Computed properties of Ag2CaPbCl6 (R3)

This crystal was modelled from Na2CaPbCl6 (R3) by replacing Na by Ag.

Method
r2SCAN: meta-GGA DFT (our DFT code), gave the structure
HSE06: hybrid DFT (VASP), at the r2SCAN geometry
PBEsol: plane-wave DFT (our DFT code), relaxed for itself

Computing times, on virtual CPUs of a shared AMD EPYC server
Method | k-points | One run
r2SCAN (our DFT code) | 4×4×4 | 49 s on 1 CPU
PBEsol (our DFT code) | 4×4×4 | 30 s on 1 CPU
r2SCAN+rVV10 (our DFT code) | 4×4×4 | 26 s on 1 CPU
DD-r2SCANH (VASP) | 2×2×2 | not given
HSE06 (VASP) | 2×2×2 | not given
HSE06+BSE (VASP) | 4×4×4 | not given
One run is the wall time to compute the 10-atom cell from scratch, at fixed geometry with those k-points, plus any analysis of its bands, orbitals and charges, which differs between methods. One run of DD-r2SCANH (VASP) leaves out the run for its permittivity. The time of a method with +BSE in its name includes its semilocal bands and screening, but not the run whose gap it borrows.

Spin-orbit coupling is left out of the properties listed below, though the crystal holds Pb.

Structure
The crystal is trigonal (R3). Its primitive cell in POSCAR format:
Ag2CaPbCl6
1.0
3.504 2.0231 6.3207
-3.504 2.0231 6.3207
0 -4.0461 6.3207
Ag Cl Ca Pb
2 6 1 1
Direct
0.9981 0.9981 0.9981
0.5031 0.5031 0.5031
0.7089 0.1093 0.3776
0.1093 0.3776 0.7089
0.3776 0.7089 0.1093
0.9006 0.5852 0.2175
0.5852 0.2175 0.9006
0.2175 0.9006 0.5852
0.3043 0.3043 0.3043
0.8006 0.8006 0.8006

Ca has 6 Cl at 2.74 to 2.76 Å; Ag has 6 Cl at 2.68 to 2.89 Å; Pb has 6 Cl at 2.88 to 2.92 Å.

Stability
At 0 K, r2SCAN finds no imaginary vibration at the zone centre.

Properties
Band gap (eV): r2SCAN gives 3.43, HSE06 gives 4.42, PBEsol gives 2.70
Formation energy (eV/atom): r2SCAN gives −1.477, PBEsol gives −1.254
Volume per atom (Å³): r2SCAN gives 26.88, PBEsol gives 25.80
Mean static permittivity: r2SCAN gives 10.6, PBEsol gives 11.3
Bulk modulus (GPa): PBEsol gives 38
Harmonic-mean electron mass (m_e): r2SCAN gives 1.309, PBEsol gives 1.133

In r2SCAN the gap is nearly direct; the valence edge is mainly Ag d and Cl p; the conduction edge is mainly Ag s. The hybrid DD-r2SCANH in the program VASP disagrees on the band gap, giving 5.72 eV. Excitons were added by the Bethe-Salpeter equation (HSE06+BSE, in VASP), on PBEsol bands moved rigidly to the gap of HSE06. In tests, such excitons' binding energies lay up to 35% above those of published calculations. The ions are held still. In a polar crystal their screening weakens the real binding, at times severalfold if it is well under 1 eV. The equation's k-mesh and limited bands can put its refractive index 5% off, or 10% near the absorption edge. HSE06's gap is often 1 to 3 eV too narrow in a wide-gap crystal, and about 1 eV in a thin film, which puts the excitons too low by as much, and an index up to 15% too high. In HSE06+BSE, the lowest direct exciton's binding energy is 0.74 eV and the mean refractive index at 589 nm is 2.07. The binding energy counts from the smallest direct gap, and that exciton is dark or weak.